CsK2Mn2F9 (P-62c)

The starting structure is that of Cs3Fe2F9 (P-62c), with Fe replaced by Mn, and the Cs on one of its sites replaced by K.

Method
VASP relaxed the atoms and the lattice in PBE+U, with PBE PAW potentials (F, K_sv, Mn_pv, Cs_sv), a 520 eV cutoff, Gaussian smearing of 0.05 eV, U = 3.9 eV on Mn d and 4×4×2 k-points along the computed cell's own vectors. r2SCAN was run once at that geometry, with no U, from the same starting spins. The spins are collinear and spin–orbit coupling is left out, so no moment has an orbital part. An atom's moment is the part within a sphere round it, so the atoms' moments needn't add up to the cell's. In a test, such moments on V to Ni lay typically 0.2 to 0.4 μB from measured ordered moments. In a test, a search of spin orders like the one below ended with antiparallel spins for three in four known antiferromagnets, and with parallel ones for seven in eight ferromagnets.

Computing times, on virtual CPUs of a shared server
Method | k-points | Work | Runs | Total CPU time
PBE+U (VASP) | 4×4×2 | 1 cell of 28 atoms, relaxed | 5 | 3.2 h
r2SCAN (VASP) | 4×4×2 | 1 cell of 28 atoms, fixed geometry | 1 | 98 min
A total includes any relaxation, mostly from another method's geometry, and further runs for band edges, spin states, other properties or references, whose cells and meshes can differ.

A machine-learned potential finds that the relaxed structure, once disturbed, distorts and gains about 70 meV per atom or more. The relaxed crystal lies within 0.1 Å of the higher symmetry P63/mmc. In a test of crystals so near a higher symmetry, about one in twenty had stopped over 1 meV per atom short of its minimum. The PBE+U formation energy is against the pure elements, each relaxed by the same method but with no U on Mn. It includes the fitted corrections of Wang et al. (2021) that the Materials Project uses: −0.462 eV for each F and −1.668 eV for each Mn. In a test on known compounds, such values lay typically 0.05 eV per atom from measured enthalpies, and over 0.18 in one case of ten. It doesn't show whether the crystal is stable against other compounds.

Structure
The crystal is hexagonal, P-62c (No. 190), with a = 6.182 Å, c = 14.973 Å. These and the sites are of the conventional cell, and the computed one has 28 atoms.

Element | Site | Position | Spin moment in PBE+U (μB) | Spin moment in r2SCAN (μB)
F | 6h | 0.2691, 0.1372, 1/4 | −0.03 | 0.00
F | 12i | 0.1507, 0.3121, 0.0885 | 0.00 | 0.04
K | 4f | 2/3, 1/3, 0.0461 | 0.00 | 0.00
Mn | 4e | 0, 0, 0.1505 | 3.96 | 3.78
Cs | 2c | 1/3, 2/3, 1/4 | 0.00 | 0.00

Results
Property | Method and value
Net spin moment of the 28-atom cell | PBE+U gives 16.00 μB, r2SCAN gives 16.00 μB
Formation energy | PBE+U gives −2.860 eV/atom
Volume | PBE+U gives 17.70 Å³ per atom

In PBE+U the state given has parallel spins, and a gap at the computed k-points. Its spins started with sizes of 5 μB on Mn. The crystal was first relaxed from a start with parallel spins, and two other patterns of signs were then tried at that geometry. The first state is the one given. The nearest other had antiparallel spins that cancel, and lay within 1 meV per atom of Mn of it, above or below. So small a difference leaves the true order open. The relaxation kept the symmetry of the atoms and their starting spins. Any distortions of under 0.02 Å were then averaged out.